Relaxed structures: HfS

The crystal structure of HfS was changed from P-6m2 to rocksalt or wurtzite. The composition was held, and the atoms and the lattice relaxed within each structure's symmetry.

HfS (P-6m2), relaxed in PBE (VASP):
{"group": "P-6m2", "cell": {"a": 3.392, "c": 3.446}, "sites": [["Hf", "1a", 0, 0, 0], ["S", "1f", "2/3", "1/3", 0.5]]}

HfS (Fm-3m), unstable to distortion according to a learned potential, relaxed in PBE (VASP):
{"group": "Fm-3m", "cell": {"a": 5.158}, "sites": [["Hf", "4a", 0, 0, 0], ["S", "4b", 0, 0, 0.5]]}

HfS (P63mc), unstable to distortion according to a learned potential, relaxed in PBE (VASP):
{"group": "P6_3mc", "cell": {"a": 3.429, "c": 8.153}, "sites": [["Hf", "2b", "1/3", "2/3", 0.0362], ["S", "2b", "1/3", "2/3", 0.3398]]}
